Relaxed structures from a DFT study of Na on Si's site in Si2ON2 (Cmc21)

They can include metastable forms and reference structures, such as a clean host or a free molecule. Learned potentials proposed many of the starting structures, and made any amorphous part.

A periodic cell (N32NaO16Si31, charge +1), relaxed in HSE06:
80
Lattice="8.8846 -5.5009 0 -8.8846 -5.5009 0 0 -5.5009 -9.712" pbc="T T T"
Na -0.039 -13.175 -9.697
Si -3.021 -12.936 -9.677
Si 1.602 -10.292 -9.676
Si -1.558 -10.22 -9.697
Si 7.306 -10.149 -9.683
O 4.504 -12.662 -9.506
O -0.097 -15.262 -9.405
O -4.573 -12.535 -9.382
O 0.03 -10.019 -9.41
Si 2.739 -7.495 -9.449
N -6.226 -9.123 -9.177
N 1.938 -11.867 -8.961
N -1.994 -11.727 -8.953
N 6.912 -11.68 -8.955
N -2.417 -8.945 -8.958
N 6.238 -8.943 -8.951
N 2.557 -9.131 -8.877
Si 1.676 -6.544 -7.442
Si 1.562 -11.963 -7.259
Si -1.622 -11.864 -7.267
Si -5.985 -9.226 -7.331
Si -2.805 -9.082 -7.291
Si 6.008 -9.133 -7.267
Si -1.5 -6.345 -7.329
O -4.398 -9.395 -7.152
Si 2.911 -9.258 -7.197
O 0.076 -6.734 -7.227
O -0.033 -12.231 -7.133
O 4.474 -9.544 -6.916
N -6.827 -10.509 -6.623
N -2.525 -13.106 -6.512
N 1.984 -10.506 -6.455
N -1.941 -10.35 -6.511
N 6.998 -10.352 -6.546
N -6.451 -7.745 -6.532
N 2.494 -7.746 -6.487
N -2.415 -7.592 -6.528
Si 2.879 -7.507 -4.851
Si -2.85 -7.442 -4.875
Si 1.622 -4.761 -4.931
Si -1.529 -4.708 -4.883
Si 1.584 -10.276 -4.793
Si -1.572 -10.189 -4.834
Si -6.018 -7.502 -4.833
Si 6.033 -7.454 -4.833
O -4.444 -7.156 -4.699
O 0.058 -4.435 -4.697
O 0.018 -9.918 -4.601
O 4.446 -7.196 -4.564
N -1.946 -11.695 -4.084
N -6.417 -8.991 -4.069
N 2.499 -9.01 -4.058
N 6.48 -8.951 -4.1
N -2.49 -8.937 -4.08
N -1.949 -6.196 -4.093
N 1.954 -6.248 -4.125
N 2.017 -11.731 -3.954
Si 1.56 -6.341 -2.471
Si -2.919 -9.071 -2.41
Si 3.003 -9.027 -2.447
Si -1.599 -6.355 -2.426
Si 7.311 -6.264 -2.404
Si -2.75 -3.576 -2.433
Si 2.8 -3.576 -2.361
Si -7.277 -6.331 -2.266
O 4.545 -9.356 -2.182
O -4.503 -9.314 -2.166
O -0.007 -6.722 -2.16
O 0.023 -11.901 -2.118
N 2.52 -7.562 -1.715
N 6.5 -7.588 -1.668
N -1.885 -4.839 -1.663
N -2.051 -10.315 -1.646
N -2.547 -7.556 -1.633
N 1.933 -4.878 -1.646
N -6.531 -7.622 -1.459
N 2.229 -10.271 -1.431
Si 2.975 -7.449 -0.088
N -6.632 -4.686 -0.124
Si -2.783 -1.94 -0.008

A periodic cell (N32NaO16Si31, charge -2, net moment 1 μB), relaxed in HSE06:
80
Lattice="8.8846 -5.5009 0 -8.8846 -5.5009 0 0 -5.5009 -9.712" pbc="T T T"
Si -2.92 -12.942 -9.686
Si -1.571 -10.201 -9.683
Si -2.861 -7.447 -9.702
O 4.507 -12.427 -9.619
O -4.466 -12.484 -9.519
Si 7.279 -10.201 -9.549
O 0.008 -9.874 -9.465
N 2.718 -14.381 -8.979
N 1.971 -11.687 -8.99
N 2.535 -8.936 -8.994
N 1.742 -6.457 -8.979
O -0.235 -15.334 -8.931
N 6.897 -11.753 -8.89
N -1.937 -11.725 -8.938
N -2.526 -8.974 -8.934
N 6.156 -8.975 -8.949
Si -5.97 -9.066 -7.379
Si -1.537 -11.86 -7.268
Si 1.616 -11.847 -7.309
Si 5.956 -9.084 -7.252
Si 2.831 -9.039 -7.29
Si 1.51 -6.277 -7.309
Si -2.873 -9.111 -7.244
Si -1.581 -6.336 -7.247
O 0.035 -12.168 -7.065
O -4.416 -9.434 -6.92
O 4.389 -9.342 -6.941
O -0.028 -6.621 -6.899
N -6.906 -10.305 -6.573
N 1.933 -10.313 -6.564
N -2.453 -13.094 -6.501
N 2.54 -13.07 -6.543
N -1.916 -10.351 -6.506
N 6.834 -10.355 -6.484
N -2.465 -7.614 -6.482
N 2.453 -7.538 -6.546
Si 1.624 -10.194 -4.86
Si -5.995 -7.452 -4.886
Si 2.89 -7.43 -4.893
Si -1.567 -4.69 -4.852
Si 1.6 -4.687 -4.911
Si -1.526 -10.194 -4.833
Si -2.845 -7.458 -4.819
Si 6.044 -7.422 -4.831
O 4.47 -7.083 -4.652
O 0.015 -4.383 -4.662
O 0.041 -9.862 -4.617
O -4.416 -7.15 -4.584
N 1.949 -11.735 -4.175
N 2.572 -8.938 -4.158
N -1.934 -11.68 -4.054
N -6.362 -8.967 -4.133
N -2.43 -8.952 -4.05
N 6.44 -8.93 -4.078
N -1.932 -6.196 -4.067
N 1.967 -6.187 -4.123
Si -7.271 -6.286 -2.458
Si 2.9 -3.588 -2.464
Si -2.821 -9.131 -2.378
Si 2.896 -9.136 -2.443
Si -1.546 -6.358 -2.401
Si 1.63 -6.336 -2.448
Si 7.385 -6.347 -2.38
Si -2.824 -3.589 -2.411
O 0.05 -12.242 -2.254
O -4.408 -9.441 -2.203
O 4.498 -9.384 -2.206
O 0.039 -6.704 -2.168
N 1.933 -10.314 -1.855
N -6.331 -7.581 -1.74
N 2.54 -7.569 -1.708
N 1.953 -4.814 -1.697
N -1.879 -10.343 -1.59
N -2.455 -7.607 -1.632
N 6.478 -7.612 -1.64
N -1.921 -4.854 -1.649
Na 0.694 -8.797 -0.722
Si 2.873 -1.909 -0.073
Si 2.97 -7.45 -0.002
Si 1.593 -4.685 -0.015

A periodic cell (N32NaO16Si31, charge -3), relaxed in HSE06:
80
Lattice="8.8846 -5.5009 0 -8.8846 -5.5009 0 0 -5.5009 -9.712" pbc="T T T"
Si -3.032 -12.893 -9.698
Si 1.614 -10.252 -9.709
Si -1.575 -10.171 -9.682
Si -2.831 -7.355 -9.705
O 4.528 -12.34 -9.646
Si 7.202 -10.02 -9.593
O -4.572 -12.443 -9.543
O 0.019 -9.926 -9.452
O -0.427 -14.811 -9.044
N 1.961 -11.764 -8.976
N 2.602 -9.056 -8.99
N 5.948 -8.947 -8.973
N 1.68 -6.476 -8.96
N -2.021 -11.679 -8.945
N 6.974 -11.636 -8.929
N -5.887 -8.89 -8.94
N -2.485 -8.893 -8.933
Si 1.598 -11.907 -7.305
Si -1.555 -11.842 -7.296
Si -5.881 -9.116 -7.335
Si 2.826 -9.111 -7.287
Si 5.903 -9.05 -7.266
Si 1.54 -6.361 -7.35
Si -1.557 -6.265 -7.264
Si -2.829 -9.066 -7.245
O 0.006 -12.191 -7.075
O -0.026 -6.548 -6.852
O -4.34 -9.438 -6.814
O 4.376 -9.379 -6.849
N -6.849 -10.367 -6.581
N 2.518 -13.134 -6.54
N -2.504 -13.05 -6.521
N 1.925 -10.379 -6.549
N -1.855 -10.308 -6.531
N 6.847 -10.288 -6.508
N 2.442 -7.612 -6.538
N -2.469 -7.542 -6.516
Si -6.018 -7.507 -4.888
Si 2.882 -7.46 -4.902
Si -1.569 -4.652 -4.867
Si 1.606 -4.738 -4.93
Si -1.513 -10.154 -4.848
Si 1.63 -10.236 -4.844
Si -2.859 -7.414 -4.848
Si 6.033 -7.386 -4.844
O 0.023 -4.396 -4.688
O 0.055 -9.857 -4.601
O -4.441 -7.164 -4.608
O 4.455 -7.076 -4.645
N 1.902 -11.807 -4.2
N 2.6 -8.972 -4.179
N -1.953 -11.634 -4.074
N -6.372 -9.016 -4.126
N -2.421 -8.901 -4.078
N 6.463 -8.88 -4.082
N 1.944 -6.235 -4.122
N -1.982 -6.143 -4.076
Si 2.897 -9.14 -2.467
Si -7.277 -6.351 -2.48
Si -2.853 -9.082 -2.411
Si 1.594 -6.396 -2.44
Si -1.583 -6.329 -2.406
Si 7.357 -6.288 -2.393
Si 2.864 -3.63 -2.446
Si -2.815 -3.544 -2.413
O 0.017 -12.196 -2.257
O -4.428 -9.441 -2.251
O 4.51 -9.348 -2.225
O -0.008 -6.675 -2.223
N 1.985 -10.371 -1.969
N -6.415 -7.65 -1.708
N -2.543 -7.552 -1.652
N 2.531 -7.61 -1.697
N 1.949 -4.881 -1.686
N -1.927 -10.293 -1.615
N 6.474 -7.561 -1.648
N -1.917 -4.81 -1.65
Na 1.326 -9.979 -0.016
Si 3.001 -7.461 -0.009
Si 2.747 -1.943 -0.001

A periodic cell (N32NaO16Si31, charge -2, net moment 1 μB), relaxed in HSE06:
80
Lattice="8.8846 -5.5009 0 -8.8846 -5.5009 0 0 -5.5009 -9.712" pbc="T T T"
Si -3.001 -12.889 -9.702
O 4.511 -12.376 -9.65
Si -1.582 -10.175 -9.687
Si 7.162 -10.046 -9.579
O -4.549 -12.404 -9.54
O 0.009 -9.906 -9.451
N 1.97 -11.738 -8.976
N 2.52 -8.979 -8.979
N 5.925 -8.942 -8.98
N 1.768 -6.412 -8.966
O -0.48 -14.898 -8.921
N -2 -11.687 -8.943
N 6.937 -11.659 -8.932
N -5.951 -8.907 -8.941
N -2.501 -8.91 -8.933
Si 1.594 -11.893 -7.306
Si -1.55 -11.846 -7.288
Si -5.881 -9.09 -7.331
Si 2.82 -9.098 -7.274
Si 5.908 -9.053 -7.266
Si -1.579 -6.274 -7.277
Si 1.555 -6.329 -7.27
Si -2.827 -9.074 -7.242
O 0.012 -12.195 -7.072
O -0.018 -6.591 -6.962
O 4.367 -9.376 -6.872
O -4.348 -9.431 -6.824
N 1.909 -10.358 -6.557
N -6.849 -10.346 -6.572
N -2.501 -13.056 -6.522
N 2.53 -13.112 -6.544
N -1.857 -10.315 -6.525
N 6.839 -10.304 -6.507
N -2.458 -7.555 -6.509
N 2.456 -7.59 -6.53
Si 1.617 -10.226 -4.853
Si -6.006 -7.491 -4.891
Si 2.897 -7.458 -4.878
Si -1.571 -4.658 -4.869
Si 1.607 -4.726 -4.909
Si -1.516 -10.156 -4.843
Si -2.855 -7.416 -4.844
Si 6.046 -7.39 -4.84
O 0.024 -4.401 -4.703
O 0.051 -9.844 -4.589
O -4.435 -7.149 -4.602
O 4.466 -7.08 -4.638
N 1.896 -11.798 -4.209
N 2.592 -8.975 -4.173
N -1.938 -11.64 -4.068
N -6.363 -9.005 -4.132
N -2.429 -8.907 -4.076
N 6.473 -8.884 -4.086
N 1.95 -6.229 -4.118
N -1.969 -6.15 -4.079
Si 2.921 -9.147 -2.465
Si -7.266 -6.353 -2.496
Si 2.878 -3.652 -2.461
Si -2.846 -9.083 -2.409
Si 1.588 -6.403 -2.437
Si -1.579 -6.329 -2.409
Si 7.367 -6.287 -2.386
Si -2.797 -3.542 -2.419
O 0.035 -12.172 -2.225
O -4.421 -9.448 -2.236
O 4.528 -9.326 -2.227
O -0.007 -6.683 -2.214
N 2.08 -10.418 -1.931
N -6.408 -7.665 -1.727
N -2.539 -7.552 -1.653
N 2.508 -7.628 -1.694
N 1.953 -4.883 -1.687
N -1.913 -4.813 -1.654
N -1.912 -10.287 -1.609
N 6.489 -7.564 -1.649
Na 1.217 -9.862 -0.117
Si 2.836 -1.964 -0.07
Si 2.982 -7.469 -0.013
Si 1.588 -4.744 -0.01
Si -2.846 -1.88 -0.003

A periodic cell (N32NaO16Si31, charge -1, net moment 2 μB), relaxed in HSE06:
80
Lattice="8.8846 -5.5009 0 -8.8846 -5.5009 0 0 -5.5009 -9.712" pbc="T T T"
Si 2.955 -12.955 -9.711
Si -2.89 -12.949 -9.68
Si -1.559 -10.206 -9.678
Si -2.857 -7.458 -9.694
O 4.496 -12.48 -9.589
Si 7.289 -10.207 -9.559
O -4.44 -12.491 -9.511
O 0.019 -9.868 -9.46
O -0.198 -15.352 -9.019
N 2.653 -14.416 -9.02
N 1.965 -11.696 -8.988
N 2.538 -8.943 -8.979
N 1.795 -6.421 -8.987
N 6.885 -11.751 -8.893
N -1.914 -11.73 -8.935
N -2.513 -8.982 -8.935
N 6.179 -8.979 -8.945
Si -5.992 -9.088 -7.4
Si -1.543 -11.864 -7.26
Si 1.604 -11.852 -7.308
Si -2.878 -9.115 -7.251
Si 2.844 -9.05 -7.277
Si 5.966 -9.093 -7.252
Si -1.586 -6.347 -7.254
Si 1.513 -6.291 -7.31
O 0.03 -12.165 -7.043
O -4.433 -9.439 -6.977
O 4.398 -9.357 -6.938
O -0.026 -6.648 -6.935
N 2.532 -13.079 -6.552
N -6.915 -10.313 -6.576
N 1.939 -10.322 -6.552
N -2.459 -13.101 -6.496
N -1.93 -10.355 -6.502
N 6.853 -10.36 -6.488
N -2.475 -7.619 -6.485
N 2.45 -7.553 -6.532
Si 1.605 -10.19 -4.869
Si -5.985 -7.445 -4.892
Si 2.883 -7.418 -4.888
Si -1.564 -4.695 -4.853
Si 1.596 -4.673 -4.914
Si -1.542 -10.198 -4.833
Si -2.844 -7.459 -4.823
Si 6.042 -7.434 -4.828
O 0.016 -4.376 -4.652
O 0.032 -9.87 -4.6
O -4.416 -7.137 -4.585
O 4.462 -7.11 -4.629
N -1.935 -11.69 -4.055
N 1.967 -11.709 -4.135
N -2.441 -8.954 -4.052
N -6.372 -8.946 -4.126
N 2.539 -8.934 -4.128
N 6.434 -8.942 -4.075
N -1.925 -6.203 -4.07
N 1.974 -6.17 -4.123
Si 2.957 -9.052 -2.452
Si 1.628 -6.305 -2.455
Si 2.91 -3.586 -2.464
Si -2.82 -9.126 -2.38
Si -7.284 -6.362 -2.446
Si -1.543 -6.357 -2.407
Si 7.36 -6.343 -2.379
Si -2.801 -3.594 -2.406
O 0.042 -12.218 -2.225
O -4.408 -9.43 -2.195
O 4.508 -9.397 -2.179
O 0.049 -6.696 -2.171
N 1.914 -10.276 -1.899
N -6.314 -7.574 -1.713
N 2.549 -7.542 -1.71
N 1.955 -4.797 -1.691
N -1.888 -10.343 -1.6
N -2.434 -7.61 -1.629
N 6.472 -7.613 -1.638
N -1.91 -4.857 -1.646
Na 0.563 -8.647 -0.787
Si 1.595 -4.687 -0.008
Si 2.911 -1.932 -0.037

A periodic cell (N32NaO16Si31, net moment 3 μB), relaxed in HSE06:
80
Lattice="8.8846 -5.5009 0 -8.8846 -5.5009 0 0 -5.5009 -9.712" pbc="T T T"
Si -2.878 -12.932 -9.672
Si -1.55 -10.186 -9.67
Si 1.595 -10.207 -9.703
Si -2.827 -7.42 -9.678
Si 7.369 -10.14 -9.581
O 4.476 -12.585 -9.507
O -4.442 -12.515 -9.501
O 0.03 -9.876 -9.45
O -0.069 -15.176 -9.263
N 1.946 -11.733 -8.961
N -6.148 -8.985 -8.987
N 2.549 -8.976 -8.959
N 1.796 -6.439 -8.976
N -1.931 -11.697 -8.922
N 6.937 -11.688 -8.903
N 6.235 -8.957 -8.932
N -2.469 -8.938 -8.922
Si 1.586 -11.861 -7.275
Si -1.551 -11.844 -7.251
Si -5.982 -9.112 -7.28
Si 2.86 -9.083 -7.259
Si 1.53 -6.338 -7.293
Si -2.841 -9.087 -7.248
Si 5.977 -9.077 -7.248
Si -1.576 -6.319 -7.245
O 0.018 -12.168 -7.016
O -4.411 -9.429 -7.013
O 4.415 -9.387 -6.938
O -0.019 -6.644 -6.932
N -6.914 -10.344 -6.551
N -2.481 -13.074 -6.495
N 2.508 -13.105 -6.525
N -1.912 -10.327 -6.494
N 1.942 -10.344 -6.525
N 6.898 -10.322 -6.492
N -2.487 -7.581 -6.492
N 2.467 -7.581 -6.518
Si -5.994 -7.457 -4.859
Si 2.897 -7.432 -4.874
Si 1.585 -4.694 -4.88
Si -1.54 -10.174 -4.823
Si 1.601 -10.2 -4.843
Si -2.854 -7.431 -4.824
Si 6.041 -7.414 -4.824
Si -1.566 -4.669 -4.842
O 0.036 -9.848 -4.56
O -4.43 -7.13 -4.585
O 4.462 -7.1 -4.601
O 0.017 -4.375 -4.623
N -1.936 -11.668 -4.056
N 1.936 -11.735 -4.12
N -6.362 -8.971 -4.111
N 2.558 -8.95 -4.12
N -2.445 -8.926 -4.056
N 6.436 -8.915 -4.061
N -1.954 -6.17 -4.067
N 1.973 -6.195 -4.11
Si 2.969 -9.082 -2.453
Si -2.829 -9.107 -2.385
Si -7.309 -6.416 -2.434
Si -1.571 -6.319 -2.407
Si 1.611 -6.319 -2.449
Si 7.35 -6.322 -2.382
Si -2.802 -3.563 -2.392
Si 2.916 -3.617 -2.444
O -4.402 -9.445 -2.178
O -8.867 -6.744 -2.199
O 0.025 -6.666 -2.204
O 4.512 -9.387 -2.143
N 1.933 -10.328 -1.948
N -6.334 -7.615 -1.697
N 2.489 -7.596 -1.682
N 1.979 -4.841 -1.665
N -1.862 -10.307 -1.618
N -2.437 -7.592 -1.629
N 6.434 -7.566 -1.633
N -1.906 -4.823 -1.635
Na 0.227 -8.811 -1.488
Si 2.916 -7.432 -0.011
Si 2.912 -1.964 -0.024

A periodic cell (N32NaO16Si31, charge +2, net moment 1 μB), relaxed in HSE06:
80
Lattice="8.8846 -5.5009 0 -8.8846 -5.5009 0 0 -5.5009 -9.712" pbc="T T T"
Na -0.01 -13.045 -9.701
Si -3.001 -12.904 -9.703
Si 1.618 -10.286 -9.679
Si -1.538 -10.231 -9.708
O 4.524 -12.676 -9.491
Si 2.748 -7.495 -9.45
O -4.55 -12.574 -9.386
O 0.044 -10.036 -9.416
O -0.293 -15.115 -9.276
N -6.271 -9.1 -9.172
N 1.968 -11.853 -8.956
N -1.976 -11.737 -8.955
N 6.925 -11.717 -8.969
N -2.403 -8.969 -8.961
N -2.603 -14.436 -8.936
N 2.562 -9.123 -8.876
Si 1.71 -6.543 -7.441
Si 1.581 -11.952 -7.256
Si -1.603 -11.867 -7.265
Si -5.987 -9.214 -7.323
Si -2.804 -9.098 -7.297
O 0.1 -6.727 -7.28
Si -1.481 -6.37 -7.325
O -0.015 -12.235 -7.157
O -4.399 -9.398 -7.183
Si 2.917 -9.255 -7.199
Si 6.03 -9.142 -7.222
O 4.49 -9.548 -6.957
N -6.827 -10.503 -6.626
N -1.868 -4.872 -6.55
N -2.499 -13.115 -6.51
N -1.939 -10.361 -6.513
N -6.441 -7.734 -6.525
N 2.514 -7.744 -6.484
N -2.404 -7.606 -6.537
N 1.995 -10.498 -6.447
Si -2.845 -7.447 -4.884
Si 1.635 -4.753 -4.93
Si -1.509 -4.721 -4.881
Si 1.589 -10.265 -4.787
Si -1.561 -10.197 -4.84
Si -6.009 -7.493 -4.827
Si 2.893 -7.502 -4.847
Si 6.043 -7.466 -4.831
O -4.433 -7.148 -4.695
O 0.07 -4.431 -4.695
O 0.021 -9.912 -4.597
O 4.463 -7.2 -4.564
N -1.926 -11.709 -4.09
N -6.408 -8.982 -4.066
N 6.478 -8.972 -4.109
N -2.491 -8.948 -4.093
N -1.926 -6.214 -4.105
N 1.975 -6.238 -4.128
N 2.504 -9.002 -4.05
N 2.015 -11.724 -3.946
Si 1.583 -6.333 -2.476
Si -2.929 -9.065 -2.437
Si 3.016 -9.022 -2.443
Si -1.57 -6.366 -2.442
Si 7.309 -6.297 -2.418
Si -2.753 -3.607 -2.443
Si 2.802 -3.566 -2.363
Si -7.287 -6.331 -2.268
O 4.546 -9.394 -2.169
O -4.5 -9.299 -2.152
O 0.018 -6.73 -2.167
O 0.014 -11.874 -2.072
N -2.082 -10.338 -1.663
N 2.546 -7.552 -1.714
N 6.5 -7.615 -1.678
N -1.875 -4.859 -1.671
N -2.515 -7.573 -1.64
N 1.943 -4.87 -1.648
N -6.524 -7.607 -1.459
N 2.188 -10.244 -1.408
Si 2.994 -7.437 -0.087
N -6.724 -4.635 -0.12
Si 7.141 -4.713 -0.004
Si -2.782 -1.989 -0.021

A periodic cell (N32NaO16Si31, charge +3), relaxed in DD-RSH-CAM:
80
Lattice="8.8846 -5.5009 0 -8.8846 -5.5009 0 0 -5.5009 -9.712" pbc="T T T"
Si -2.856 -13.015 -9.69
Si 1.571 -10.179 -9.672
Si 7.337 -10.208 -9.663
Si -2.824 -7.506 -9.666
O -0.057 -15.341 -9.556
O -4.431 -12.658 -9.599
Si -1.561 -10.281 -9.643
O 4.464 -12.794 -9.482
N -6.407 -10.222 -9.549
O 0.009 -9.998 -9.432
N 1.998 -11.737 -8.967
N -1.98 -11.77 -8.899
N 6.885 -11.727 -8.933
N -6.59 -11.347 -8.911
N -6.292 -9.111 -8.923
N -2.442 -9.007 -8.918
N 6.289 -9.011 -8.92
N 2.389 -8.817 -8.941
Si 1.526 -11.81 -7.296
Si -2.788 -9.114 -7.252
Si 5.924 -9.135 -7.265
Si 2.802 -9.012 -7.283
Si -1.554 -6.326 -7.303
Si 1.606 -6.104 -7.277
Si -1.607 -11.916 -7.235
Si -5.932 -9.037 -7.179
O 0.067 -6.46 -7.187
O -0.017 -12.191 -7.032
O 4.341 -9.353 -7.006
O -4.383 -9.333 -7.008
N 2.532 -13.013 -6.556
N 2.487 -7.429 -6.579
N -1.961 -10.404 -6.49
N 6.836 -10.38 -6.492
N 1.861 -10.266 -6.547
N -2.332 -7.636 -6.497
N 6.289 -7.624 -6.453
N -6.882 -10.196 -6.403
Si 1.509 -10.164 -4.864
Si -2.77 -7.493 -4.854
Si -5.911 -7.307 -4.931
Si 2.698 -7.33 -4.929
Si -1.625 -4.74 -4.852
Si -1.621 -10.263 -4.833
Si 5.979 -7.537 -4.78
Si 1.483 -4.545 -4.791
O -4.365 -7.247 -4.671
O -0.07 -4.367 -4.628
O -0.047 -10.034 -4.515
O 4.275 -7.461 -4.217
N -2.124 -11.725 -4.065
N 2.05 -11.618 -4.136
N -2.435 -8.977 -4.072
N 2.313 -8.826 -4.137
N -1.93 -6.234 -4.059
N 1.994 -6.028 -4.074
N 6.417 -9 -4.042
N -6.686 -8.644 -3.918
Si 3.442 -8.472 -2.919
Si -7.46 -7.105 -2.917
O -0.043 -12.29 -2.471
Si -2.835 -9.144 -2.421
Si -1.542 -6.402 -2.4
Si 7.244 -6.401 -2.428
Si 1.593 -6.269 -2.415
Si -2.759 -3.676 -2.37
O -4.432 -9.398 -2.295
O 4.503 -9.43 -2.267
Si 2.913 -3.582 -2.335
O 0.062 -6.719 -2.21
Na 0.336 -9.087 -1.817
N 2.599 -7.541 -1.753
N -1.966 -10.41 -1.668
N -6.442 -7.573 -1.653
N -2.396 -7.675 -1.636
N 6.432 -7.667 -1.624
N -1.909 -4.924 -1.611
N 1.962 -4.804 -1.628
Si 2.922 -7.471 -0.049
Si 2.891 -1.858 -0.033

A periodic cell (N32NaO16Si31, charge +1), relaxed in DD-RSH-CAM:
80
Lattice="8.8846 -5.5009 0 -8.8846 -5.5009 0 0 -5.5009 -9.712" pbc="T T T"
Na -0.03 -13.192 -9.699
Si -3.013 -12.948 -9.673
Si 1.6 -10.3 -9.674
Si -1.561 -10.236 -9.694
Si 7.275 -10.156 -9.683
O 4.518 -12.713 -9.554
O -0.137 -15.263 -9.458
O 0.027 -10.082 -9.453
Si 2.742 -7.502 -9.452
O -4.57 -12.591 -9.412
N -6.23 -9.116 -9.181
N 1.976 -11.859 -8.95
N -2.016 -11.728 -8.938
N 6.889 -11.682 -8.939
N 2.515 -9.12 -8.863
N -2.384 -8.947 -8.943
N 6.242 -8.944 -8.935
Si 1.669 -6.534 -7.426
Si 1.569 -11.952 -7.257
Si -1.615 -11.863 -7.263
Si -5.974 -9.219 -7.326
Si -2.798 -9.081 -7.287
Si 6.003 -9.126 -7.258
Si -1.508 -6.341 -7.321
O -0.023 -12.178 -7.163
O -4.393 -9.346 -7.179
Si 2.897 -9.243 -7.193
O 0.072 -6.67 -7.237
O 4.46 -9.473 -6.937
N -6.801 -10.505 -6.611
N -2.487 -13.116 -6.499
N -1.967 -10.361 -6.499
N 6.959 -10.363 -6.53
N -6.465 -7.744 -6.53
N 2.455 -7.748 -6.469
N -2.388 -7.605 -6.513
N 2.007 -10.506 -6.442
Si -2.846 -7.459 -4.868
Si 1.622 -4.765 -4.925
Si -1.534 -4.723 -4.876
Si 1.586 -10.285 -4.787
Si -1.572 -10.207 -4.83
Si -6.017 -7.508 -4.832
Si 2.877 -7.513 -4.845
Si 6.038 -7.469 -4.83
O -4.44 -7.224 -4.721
O 0.054 -4.503 -4.724
O 0.017 -9.98 -4.632
O 4.45 -7.253 -4.603
N -1.972 -11.699 -4.07
N -6.452 -8.98 -4.06
N 6.508 -8.953 -4.086
N -2.461 -8.942 -4.068
N -1.974 -6.2 -4.079
N 1.988 -6.236 -4.111
N 2.469 -9.002 -4.045
N 2.049 -11.725 -3.944
Si 1.567 -6.327 -2.466
Si -2.92 -9.072 -2.408
Si 2.998 -9.01 -2.444
Si -1.599 -6.353 -2.418
Si 7.312 -6.264 -2.399
Si -2.748 -3.572 -2.426
Si 2.797 -3.562 -2.36
Si -7.278 -6.314 -2.262
O 0.026 -11.839 -2.159
O 4.545 -9.285 -2.216
O -4.508 -9.243 -2.203
O -0.002 -6.665 -2.175
N 2.502 -7.557 -1.706
N 6.549 -7.604 -1.65
N -2.104 -10.339 -1.634
N -2.51 -7.575 -1.618
N -1.928 -4.853 -1.648
N 1.963 -4.875 -1.635
N -6.558 -7.616 -1.454
N 2.251 -10.258 -1.421
Si 2.985 -7.447 -0.093
N -6.607 -4.664 -0.128
Si -2.77 -1.954 -0.003

A periodic cell (N32NaO16Si31, charge -2, net moment 1 μB), relaxed in DD-RSH-CAM:
80
Lattice="8.8846 -5.5009 0 -8.8846 -5.5009 0 0 -5.5009 -9.712" pbc="T T T"
Si 2.958 -12.96 -9.71
Si -2.916 -12.943 -9.69
O 4.504 -12.51 -9.664
Si -1.569 -10.207 -9.683
Si -2.855 -7.458 -9.703
O -4.467 -12.54 -9.563
Si 7.24 -10.203 -9.553
O 0.012 -9.93 -9.498
O -0.264 -15.38 -8.979
N 2.002 -11.679 -8.975
N 2.513 -8.938 -8.978
N 2.677 -14.363 -8.949
N -1.966 -11.715 -8.929
N 6.837 -11.738 -8.875
N -2.489 -8.966 -8.922
N 6.171 -8.958 -8.936
N 1.8 -6.447 -8.948
Si -5.974 -9.057 -7.364
Si -1.541 -11.848 -7.269
Si 1.618 -11.842 -7.307
Si 2.829 -9.04 -7.283
Si -1.586 -6.318 -7.251
Si 1.519 -6.276 -7.293
Si -2.864 -9.097 -7.24
Si 5.958 -9.07 -7.248
O 0.032 -12.106 -7.097
O 4.391 -9.282 -6.965
O -4.411 -9.37 -6.948
O -0.03 -6.57 -6.945
N -6.875 -10.318 -6.552
N -2.429 -13.094 -6.492
N 2.504 -13.078 -6.525
N -1.94 -10.353 -6.496
N 1.963 -10.324 -6.547
N 6.819 -10.349 -6.475
N -2.434 -7.611 -6.474
N 2.417 -7.555 -6.525
Si 1.627 -10.205 -4.854
Si -5.999 -7.464 -4.88
Si 2.887 -7.439 -4.888
Si 1.605 -4.697 -4.901
Si -1.53 -10.2 -4.831
Si -2.842 -7.465 -4.822
Si 6.047 -7.429 -4.831
Si -1.566 -4.696 -4.849
O 4.47 -7.145 -4.681
O 0.018 -4.447 -4.681
O 0.041 -9.925 -4.642
O -4.415 -7.214 -4.617
N 1.98 -11.734 -4.162
N -6.394 -8.963 -4.114
N 2.544 -8.932 -4.15
N 6.474 -8.922 -4.069
N -1.962 -6.19 -4.059
N 1.999 -6.183 -4.106
N -1.963 -11.675 -4.048
N -2.405 -8.945 -4.042
Si 2.905 -9.124 -2.45
Si -7.261 -6.278 -2.455
Si 2.89 -3.584 -2.455
Si -2.827 -9.117 -2.381
Si -1.55 -6.347 -2.402
Si 1.629 -6.336 -2.441
Si 7.376 -6.33 -2.381
Si -2.812 -3.574 -2.41
O 0.047 -12.152 -2.279
O -4.413 -9.375 -2.231
O 4.508 -9.3 -2.245
O 0.035 -6.644 -2.201
N 1.999 -10.328 -1.856
N -6.377 -7.596 -1.721
N 2.502 -7.583 -1.692
N 1.982 -4.828 -1.682
N -1.931 -10.349 -1.583
N -2.428 -7.609 -1.626
N 6.521 -7.615 -1.629
N -1.949 -4.857 -1.64
Na 0.74 -8.883 -0.701
Si 2.872 -1.932 -0.068
Si 1.6 -4.695 -0.009
